Relaxed structures: VRu2Zn

A uniaxial stress strained VRu2Zn along [110]. Positive strain is tensile. The atoms and the rest of the lattice relaxed, so that the only stress is the imposed one.

VRu2Zn (P4/mmm), relaxed in vdW-DF-cx (VASP):
{"group": "P4/mmm", "cell": {"a": 2.978, "c": 5.953}, "sites": [["Ru", "2h", 0.5, 0.5, 0.242], ["V", "1a", 0, 0, 0], ["Zn", "1b", 0, 0, 0.5]]}

VRu2Zn (P4/mmm), relaxed in MS-B86bl (VASP):
{"group": "P4/mmm", "cell": {"a": 2.992, "c": 5.958}, "sites": [["Ru", "2h", 0.5, 0.5, 0.2423], ["V", "1a", 0, 0, 0], ["Zn", "1b", 0, 0, 0.5]]}

VRu2Zn (P4/mmm), relaxed in HSE03 (our DFT code):
{"group": "P4/mmm", "cell": {"a": 2.973, "c": 5.998}, "sites": [["Ru", "2h", 0.5, 0.5, 0.2381], ["V", "1a", 0, 0, 0], ["Zn", "1b", 0, 0, 0.5]]}

VRu2Zn (P4/mmm), -0.5% uniaxial strain along [110], relaxed in r2SCAN (our DFT code):
{"group": "Cmmm", "cell": {"a": 4.205, "b": 4.228, "c": 5.974}, "sites": [["Ru", "4l", 0, 0.5, 0.2419], ["V", "2a", 0, 0, 0], ["Zn", "2d", 0, 0, 0.5]]}

VRu2Zn (P4/mmm), -0.5% uniaxial strain along [110], relaxed in PBEsol (our DFT code):
{"group": "Cmmm", "cell": {"a": 4.183, "b": 4.205, "c": 5.953}, "sites": [["Ru", "4l", 0, 0.5, 0.2421], ["V", "2a", 0, 0, 0], ["Zn", "2d", 0, 0, 0.5]]}

VRu2Zn (P4/mmm), -0.5% uniaxial strain along [110], relaxed in vdW-DF-cx (VASP):
{"group": "Cmmm", "cell": {"a": 4.191, "b": 4.213, "c": 5.973}, "sites": [["Ru", "4l", 0, 0.5, 0.2416], ["V", "2a", 0, 0, 0], ["Zn", "2d", 0, 0, 0.5]]}

VRu2Zn (P4/mmm), -0.5% uniaxial strain along [110], relaxed in MS-B86bl (VASP):
{"group": "Cmmm", "cell": {"a": 4.211, "b": 4.233, "c": 5.975}, "sites": [["Ru", "4l", 0, 0.5, 0.242], ["V", "2a", 0, 0, 0], ["Zn", "2d", 0, 0, 0.5]]}

VRu2Zn (P4/mmm), -0.5% uniaxial strain along [110], relaxed in HSE03 (our DFT code):
{"group": "Cmmm", "cell": {"a": 4.184, "b": 4.207, "c": 6.015}, "sites": [["Ru", "4l", 0, 0.5, 0.2377], ["V", "2a", 0, 0, 0], ["Zn", "2d", 0, 0, 0.5]]}

VRu2Zn (P4/mmm), -0.5% uniaxial strain along [110], relaxed in HSE06 (our DFT code):
{"group": "Cmmm", "cell": {"a": 4.181, "b": 4.204, "c": 6.007}, "sites": [["Ru", "4l", 0, 0.5, 0.238], ["V", "2a", 0, 0, 0], ["Zn", "2d", 0, 0, 0.5]]}

VRu2Zn (P4/mmm), -1% uniaxial strain along [110], relaxed in r2SCAN (our DFT code):
{"group": "Cmmm", "cell": {"a": 4.184, "b": 4.23, "c": 5.992}, "sites": [["Ru", "4l", 0, 0.5, 0.2415], ["V", "2a", 0, 0, 0], ["Zn", "2d", 0, 0, 0.5]]}

VRu2Zn (P4/mmm), -1% uniaxial strain along [110], relaxed in PBEsol (our DFT code):
{"group": "Cmmm", "cell": {"a": 4.162, "b": 4.206, "c": 5.973}, "sites": [["Ru", "4l", 0, 0.5, 0.2417], ["V", "2a", 0, 0, 0], ["Zn", "2d", 0, 0, 0.5]]}

VRu2Zn (P4/mmm), -1% uniaxial strain along [110], relaxed in vdW-DF-cx (VASP):
{"group": "Cmmm", "cell": {"a": 4.17, "b": 4.214, "c": 5.993}, "sites": [["Ru", "4l", 0, 0.5, 0.2412], ["V", "2a", 0, 0, 0], ["Zn", "2d", 0, 0, 0.5]]}

VRu2Zn (P4/mmm), -1% uniaxial strain along [110], relaxed in MS-B86bl (VASP):
{"group": "Cmmm", "cell": {"a": 4.19, "b": 4.235, "c": 5.992}, "sites": [["Ru", "4l", 0, 0.5, 0.2416], ["V", "2a", 0, 0, 0], ["Zn", "2d", 0, 0, 0.5]]}

VRu2Zn (P4/mmm), -1% uniaxial strain along [110], relaxed in HSE03 (our DFT code):
{"group": "Cmmm", "cell": {"a": 4.163, "b": 4.21, "c": 6.031}, "sites": [["Ru", "4l", 0, 0.5, 0.2374], ["V", "2a", 0, 0, 0], ["Zn", "2d", 0, 0, 0.5]]}

VRu2Zn (P4/mmm), -1% uniaxial strain along [110], relaxed in HSE06 (our DFT code):
{"group": "Cmmm", "cell": {"a": 4.16, "b": 4.208, "c": 6.023}, "sites": [["Ru", "4l", 0, 0.5, 0.2377], ["V", "2a", 0, 0, 0], ["Zn", "2d", 0, 0, 0.5]]}

VRu2Zn (P4/mmm), -1.5% uniaxial strain along [110], relaxed in r2SCAN (our DFT code):
{"group": "Cmmm", "cell": {"a": 4.163, "b": 4.232, "c": 6.01}, "sites": [["Ru", "4l", 0, 0.5, 0.2411], ["V", "2a", 0, 0, 0], ["Zn", "2d", 0, 0, 0.5]]}

VRu2Zn (P4/mmm), -1.5% uniaxial strain along [110], relaxed in PBEsol (our DFT code):
{"group": "Cmmm", "cell": {"a": 4.141, "b": 4.207, "c": 5.993}, "sites": [["Ru", "4l", 0, 0.5, 0.2413], ["V", "2a", 0, 0, 0], ["Zn", "2d", 0, 0, 0.5]]}

VRu2Zn (P4/mmm), -1.5% uniaxial strain along [110], relaxed in vdW-DF-cx (VASP):
{"group": "Cmmm", "cell": {"a": 4.149, "b": 4.215, "c": 6.014}, "sites": [["Ru", "4l", 0, 0.5, 0.2409], ["V", "2a", 0, 0, 0], ["Zn", "2d", 0, 0, 0.5]]}

VRu2Zn (P4/mmm), -1.5% uniaxial strain along [110], relaxed in MS-B86bl (VASP):
{"group": "Cmmm", "cell": {"a": 4.168, "b": 4.236, "c": 6.01}, "sites": [["Ru", "4l", 0, 0.5, 0.2413], ["V", "2a", 0, 0, 0], ["Zn", "2d", 0, 0, 0.5]]}

VRu2Zn (P4/mmm), -1.5% uniaxial strain along [110], relaxed in HSE03 (our DFT code):
{"group": "Cmmm", "cell": {"a": 4.142, "b": 4.213, "c": 6.047}, "sites": [["Ru", "4l", 0, 0.5, 0.237], ["V", "2a", 0, 0, 0], ["Zn", "2d", 0, 0, 0.5]]}

VRu2Zn (P4/mmm), -1.5% uniaxial strain along [110], relaxed in HSE06 (our DFT code):
{"group": "Cmmm", "cell": {"a": 4.139, "b": 4.211, "c": 6.039}, "sites": [["Ru", "4l", 0, 0.5, 0.2373], ["V", "2a", 0, 0, 0], ["Zn", "2d", 0, 0, 0.5]]}

VRu2Zn (P4/mmm), -1.5% uniaxial strain along [110], relaxed in LDA (SIESTA):
{"group": "Cmmm", "cell": {"a": 4.115, "b": 4.176, "c": 5.933}, "sites": [["Ru", "4l", 0, 0.5, 0.2428], ["V", "2a", 0, 0, 0], ["Zn", "2d", 0, 0, 0.5]]}

VRu2Zn (P4/mmm), -1.5% uniaxial strain along [110], other dimensions held, relaxed in r2SCAN (our DFT code):
{"group": "Cmmm", "cell": {"a": 4.163, "b": 4.226, "c": 5.956}, "sites": [["Ru", "4l", 0, 0.5, 0.2422], ["V", "2a", 0, 0, 0], ["Zn", "2d", 0, 0, 0.5]]}

VRu2Zn (P4/mmm), -1.5% uniaxial strain along [110], other dimensions held, relaxed in PBEsol (our DFT code):
{"group": "Cmmm", "cell": {"a": 4.141, "b": 4.204, "c": 5.934}, "sites": [["Ru", "4l", 0, 0.5, 0.2425], ["V", "2a", 0, 0, 0], ["Zn", "2d", 0, 0, 0.5]]}

VRu2Zn (P4/mmm), -1.5% uniaxial strain along [110], other dimensions held, relaxed in vdW-DF-cx (VASP):
{"group": "Cmmm", "cell": {"a": 4.149, "b": 4.212, "c": 5.953}, "sites": [["Ru", "4l", 0, 0.5, 0.2421], ["V", "2a", 0, 0, 0], ["Zn", "2d", 0, 0, 0.5]]}

VRu2Zn (P4/mmm), -1.5% uniaxial strain along [110], other dimensions held, relaxed in MS-B86bl (VASP):
{"group": "Cmmm", "cell": {"a": 4.168, "b": 4.232, "c": 5.958}, "sites": [["Ru", "4l", 0, 0.5, 0.2424], ["V", "2a", 0, 0, 0], ["Zn", "2d", 0, 0, 0.5]]}

VRu2Zn (P4/mmm), -1.5% uniaxial strain along [110], other dimensions held, relaxed in HSE03 (our DFT code):
{"group": "Cmmm", "cell": {"a": 4.142, "b": 4.205, "c": 5.998}, "sites": [["Ru", "4l", 0, 0.5, 0.2382], ["V", "2a", 0, 0, 0], ["Zn", "2d", 0, 0, 0.5]]}

VRu2Zn (P4/mmm), -1.5% uniaxial strain along [110], other dimensions held, relaxed in HSE06 (our DFT code):
{"group": "Cmmm", "cell": {"a": 4.139, "b": 4.202, "c": 5.99}, "sites": [["Ru", "4l", 0, 0.5, 0.2385], ["V", "2a", 0, 0, 0], ["Zn", "2d", 0, 0, 0.5]]}
